Relaxed structures: ScTlS2

The amount of Sn in ScTlS2 was varied, by putting it in place of one Sc atom in cells of 32 and 16 atoms. In each cell the atoms and the lattice relaxed.

ScTlS2 (P63/mmc), relaxed in PBE (GPAW):
{"group": "P6_3/mmc", "cell": {"a": 3.799, "c": 14.993}, "sites": [["S", "4f", "1/3", "2/3", 0.5943], ["Sc", "2a", 0, 0, 0], ["Tl", "2c", "1/3", "2/3", 0.25]]}

Sn substituting for Sc in ScTlS2 (P63/mmc), 12.5% Sn, spin-polarized, relaxed in PBE (GPAW):
{"group": "P-3m1", "cell": {"a": 7.651, "c": 14.99}, "sites": [["S", "2d", "1/3", "2/3", 0.0937], ["S", "2d", "1/3", "2/3", 0.4054], ["S", "6i", 0.1666, 0.3332, 0.9065], ["S", "6i", 0.1711, 0.3422, 0.5954], ["Sc", "1a", 0, 0, 0], ["Sc", "3e", 0, 0.5, 0], ["Sc", "3f", 0, 0.5, 0.5], ["Sn", "1b", 0, 0, 0.5], ["Tl", "2d", "1/3", "2/3", 0.754], ["Tl", "6i", 0.167, 0.334, 0.25]]}

Sn substituting for Sc in ScTlS2 (P63/mmc), 25% Sn, relaxed in PBE (GPAW):
16
Lattice="1.9093 0 3.307 -3.8186 0 0 0 -30.2532 0" pbc="T T T"
Sc 0 -30.16 0
Sc 0 -22.69 0
Sc 0 -15.22 0
Sn 0 -7.563 0
S -1.909 -28.757 1.102
S -1.909 -24.095 1.102
Tl -1.909 -18.955 1.102
S -1.909 -13.814 1.102
S -1.909 -9.14 1.102
Tl -1.909 -3.635 1.102
Tl 0 -26.425 2.205
S 0 -21.285 2.205
S 0 -16.623 2.205
Tl 0 -11.492 2.205
S 0 -5.987 2.205
S 0 -1.313 2.205

Sn substituting for Sc in ScTlS2 (P63/mmc), 25% Sn, relaxed in PBEsol (Quantum ESPRESSO):
16
Lattice="1.8734 0 3.2449 -3.7469 0 0 0 -29.7006 0" pbc="T T T"
Sc 0 -29.613 0
Sc 0 -22.275 0
Sc 0 -14.938 0
Sn 0 -7.425 0
S -1.873 -28.207 1.082
S -1.873 -23.683 1.082
Tl -1.873 -18.606 1.082
S -1.873 -13.53 1.082
S -1.873 -9 1.082
Tl -1.873 -3.576 1.082
Tl 0 -25.945 2.163
S 0 -20.868 2.163
S 0 -16.344 2.163
Tl 0 -11.274 2.163
S 0 -5.85 2.163
S 0 -1.32 2.163
